Relaxed structures: PbTiO3

Hydrostatic pressure was applied to PbTiO3. The atoms and the lattice relaxed at each pressure.

PbTiO3 (Pm-3m), at 4 GPa, relaxed in r2SCAN (VASP):
{"group": "Pm-3m", "cell": {"a": 3.914}, "sites": [["O", "3c", 0, 0.5, 0.5], ["Pb", "1a", 0, 0, 0], ["Ti", "1b", 0.5, 0.5, 0.5]]}

PbTiO3 (Pm-3m), at 4 GPa, relaxed in PBEsol (Quantum ESPRESSO):
{"group": "Pm-3m", "cell": {"a": 3.894}, "sites": [["O", "3c", 0, 0.5, 0.5], ["Pb", "1a", 0, 0, 0], ["Ti", "1b", 0.5, 0.5, 0.5]]}

PbTiO3 (Pm-3m), at 4 GPa, relaxed in WC (GPAW):
{"group": "Pm-3m", "cell": {"a": 3.898}, "sites": [["O", "3c", 0, 0.5, 0.5], ["Pb", "1a", 0, 0, 0], ["Ti", "1b", 0.5, 0.5, 0.5]]}

PbTiO3 (Pm-3m), at 8 GPa, relaxed in r2SCAN (VASP):
{"group": "Pm-3m", "cell": {"a": 3.89}, "sites": [["O", "3c", 0, 0.5, 0.5], ["Pb", "1a", 0, 0, 0], ["Ti", "1b", 0.5, 0.5, 0.5]]}

PbTiO3 (Pm-3m), at 8 GPa, relaxed in WC (GPAW):
{"group": "Pm-3m", "cell": {"a": 3.874}, "sites": [["O", "3c", 0, 0.5, 0.5], ["Pb", "1a", 0, 0, 0], ["Ti", "1b", 0.5, 0.5, 0.5]]}

PbTiO3 (Pm-3m), at 12 GPa, relaxed in r2SCAN (VASP):
{"group": "Pm-3m", "cell": {"a": 3.868}, "sites": [["O", "3c", 0, 0.5, 0.5], ["Pb", "1a", 0, 0, 0], ["Ti", "1b", 0.5, 0.5, 0.5]]}

PbTiO3 (Pm-3m), at 12 GPa, relaxed in PBEsol (Quantum ESPRESSO):
{"group": "Pm-3m", "cell": {"a": 3.848}, "sites": [["O", "3c", 0, 0.5, 0.5], ["Pb", "1a", 0, 0, 0], ["Ti", "1b", 0.5, 0.5, 0.5]]}

PbTiO3 (Pm-3m), at 12 GPa, relaxed in WC (GPAW):
{"group": "Pm-3m", "cell": {"a": 3.852}, "sites": [["O", "3c", 0, 0.5, 0.5], ["Pb", "1a", 0, 0, 0], ["Ti", "1b", 0.5, 0.5, 0.5]]}
